Relaxed structures: Zn2Cd4SeTe5

Biaxial strain was applied to Zn2Cd4SeTe5 in the (010) plane. Positive strain is tensile. Indices refer to the conventional cell of the ordered crystal (Pmm2). On the tetragonal axes of the simpler crystal in which Se and Te aren't told apart, (010) is of the type {100}. The atoms and the rest of the lattice relaxed, so that the only stress is the imposed one.

Zn2Cd4SeTe5 (Pmm2), relaxed in r2SCAN (VASP):
{"group": "Pmm2", "cell": {"a": 4.472, "b": 4.474, "c": 19.103}, "sites": [["Cd", "1a", 0, 0, 0.6564], ["Cd", "1d", 0.5, 0.5, 0.1689], ["Cd", "1d", 0.5, 0.5, 0.5014], ["Cd", "1d", 0.5, 0.5, 0.8355], ["Se", "1c", 0.5, 0, 0.5788], ["Te", "1b", 0, 0.5, 0.0787], ["Te", "1b", 0, 0.5, 0.4116], ["Te", "1b", 0, 0.5, 0.7458], ["Te", "1c", 0.5, 0, 0.259], ["Te", "1c", 0.5, 0, 0.9258], ["Zn", "1a", 0, 0, 0.0025], ["Zn", "1a", 0, 0, 0.3356]]}

Zn2Cd4SeTe5 (Pmm2), +0.8% biaxial strain in the (010) plane, relaxed in r2SCAN (VASP):
{"group": "Pmm2", "cell": {"a": 4.444, "b": 4.507, "c": 19.258}, "sites": [["Cd", "1a", 0, 0, 0.3438], ["Cd", "1d", 0.5, 0.5, 0.1648], ["Cd", "1d", 0.5, 0.5, 0.4991], ["Cd", "1d", 0.5, 0.5, 0.8317], ["Se", "1b", 0, 0.5, 0.4206], ["Te", "1b", 0, 0.5, 0.0737], ["Te", "1b", 0, 0.5, 0.7409], ["Te", "1c", 0.5, 0, 0.2535], ["Te", "1c", 0.5, 0, 0.5881], ["Te", "1c", 0.5, 0, 0.9208], ["Zn", "1a", 0, 0, 0.6652], ["Zn", "1a", 0, 0, 0.9979]]}

Zn2Cd4SeTe5 (Pmm2), +0.8% biaxial strain in the (010) plane, relaxed in PBEsol (VASP):
{"group": "Pmm2", "cell": {"a": 4.406, "b": 4.472, "c": 19.067}, "sites": [["Cd", "1a", 0, 0, 0.3436], ["Cd", "1d", 0.5, 0.5, 0.165], ["Cd", "1d", 0.5, 0.5, 0.4991], ["Cd", "1d", 0.5, 0.5, 0.8318], ["Se", "1b", 0, 0.5, 0.4204], ["Te", "1b", 0, 0.5, 0.074], ["Te", "1b", 0, 0.5, 0.7409], ["Te", "1c", 0.5, 0, 0.2533], ["Te", "1c", 0.5, 0, 0.5879], ["Te", "1c", 0.5, 0, 0.9207], ["Zn", "1a", 0, 0, 0.6651], ["Zn", "1a", 0, 0, 0.9982]]}

Zn2Cd4SeTe5 (Pmm2), +1.6% biaxial strain in the (010) plane, relaxed in r2SCAN (VASP):
{"group": "Pmm2", "cell": {"a": 4.416, "b": 4.543, "c": 19.411}, "sites": [["Cd", "1a", 0, 0, 0.344], ["Cd", "1d", 0.5, 0.5, 0.1652], ["Cd", "1d", 0.5, 0.5, 0.4995], ["Cd", "1d", 0.5, 0.5, 0.8322], ["Se", "1b", 0, 0.5, 0.4201], ["Te", "1b", 0, 0.5, 0.0735], ["Te", "1b", 0, 0.5, 0.7406], ["Te", "1c", 0.5, 0, 0.2529], ["Te", "1c", 0.5, 0, 0.5876], ["Te", "1c", 0.5, 0, 0.9205], ["Zn", "1a", 0, 0, 0.6655], ["Zn", "1a", 0, 0, 0.9984]]}

Zn2Cd4SeTe5 (Pmm2), +1.6% biaxial strain in the (010) plane, relaxed in PBEsol (VASP):
{"group": "Pmm2", "cell": {"a": 4.377, "b": 4.507, "c": 19.218}, "sites": [["Cd", "1a", 0, 0, 0.3439], ["Cd", "1d", 0.5, 0.5, 0.1654], ["Cd", "1d", 0.5, 0.5, 0.4996], ["Cd", "1d", 0.5, 0.5, 0.8323], ["Se", "1b", 0, 0.5, 0.4199], ["Te", "1b", 0, 0.5, 0.0736], ["Te", "1b", 0, 0.5, 0.7407], ["Te", "1c", 0.5, 0, 0.2528], ["Te", "1c", 0.5, 0, 0.5875], ["Te", "1c", 0.5, 0, 0.9203], ["Zn", "1a", 0, 0, 0.6655], ["Zn", "1a", 0, 0, 0.9985]]}

Zn2Cd4SeTe5 (Pmm2), +2.4% biaxial strain in the (010) plane, relaxed in r2SCAN (VASP):
{"group": "Pmm2", "cell": {"a": 4.39, "b": 4.579, "c": 19.564}, "sites": [["Cd", "1a", 0, 0, 0.3443], ["Cd", "1d", 0.5, 0.5, 0.1657], ["Cd", "1d", 0.5, 0.5, 0.5], ["Cd", "1d", 0.5, 0.5, 0.8326], ["Se", "1b", 0, 0.5, 0.4198], ["Te", "1b", 0, 0.5, 0.0732], ["Te", "1b", 0, 0.5, 0.7403], ["Te", "1c", 0.5, 0, 0.2526], ["Te", "1c", 0.5, 0, 0.5873], ["Te", "1c", 0.5, 0, 0.9201], ["Zn", "1a", 0, 0, 0.6658], ["Zn", "1a", 0, 0, 0.9986]]}

Zn2Cd4SeTe5 (Pmm2), +2.4% biaxial strain in the (010) plane, relaxed in PBEsol (VASP):
{"group": "Pmm2", "cell": {"a": 4.35, "b": 4.543, "c": 19.37}, "sites": [["Cd", "1a", 0, 0, 0.3442], ["Cd", "1d", 0.5, 0.5, 0.1658], ["Cd", "1d", 0.5, 0.5, 0.5], ["Cd", "1d", 0.5, 0.5, 0.8327], ["Se", "1b", 0, 0.5, 0.4196], ["Te", "1b", 0, 0.5, 0.0733], ["Te", "1b", 0, 0.5, 0.7403], ["Te", "1c", 0.5, 0, 0.2524], ["Te", "1c", 0.5, 0, 0.5871], ["Te", "1c", 0.5, 0, 0.9199], ["Zn", "1a", 0, 0, 0.6658], ["Zn", "1a", 0, 0, 0.9988]]}

Zn2Cd4SeTe5 (Pmm2), +2.4% biaxial strain in the (010) plane, other dimensions held, relaxed in r2SCAN (VASP):
{"group": "Pmm2", "cell": {"a": 4.474, "b": 4.579, "c": 19.564}, "sites": [["Cd", "1a", 0, 0, 0.3438], ["Cd", "1d", 0.5, 0.5, 0.1652], ["Cd", "1d", 0.5, 0.5, 0.4993], ["Cd", "1d", 0.5, 0.5, 0.832], ["Se", "1b", 0, 0.5, 0.4203], ["Te", "1b", 0, 0.5, 0.0739], ["Te", "1b", 0, 0.5, 0.7407], ["Te", "1c", 0.5, 0, 0.2533], ["Te", "1c", 0.5, 0, 0.5876], ["Te", "1c", 0.5, 0, 0.9206], ["Zn", "1a", 0, 0, 0.665], ["Zn", "1a", 0, 0, 0.9983]]}

Zn2Cd4SeTe5 (Pmm2), +2.4% biaxial strain in the (010) plane, other dimensions held, relaxed in PBEsol (VASP):
{"group": "Pmm2", "cell": {"a": 4.437, "b": 4.543, "c": 19.37}, "sites": [["Cd", "1a", 0, 0, 0.3436], ["Cd", "1d", 0.5, 0.5, 0.1653], ["Cd", "1d", 0.5, 0.5, 0.4993], ["Cd", "1d", 0.5, 0.5, 0.832], ["Se", "1b", 0, 0.5, 0.4202], ["Te", "1b", 0, 0.5, 0.074], ["Te", "1b", 0, 0.5, 0.7409], ["Te", "1c", 0.5, 0, 0.2531], ["Te", "1c", 0.5, 0, 0.5875], ["Te", "1c", 0.5, 0, 0.9205], ["Zn", "1a", 0, 0, 0.6652], ["Zn", "1a", 0, 0, 0.9984]]}
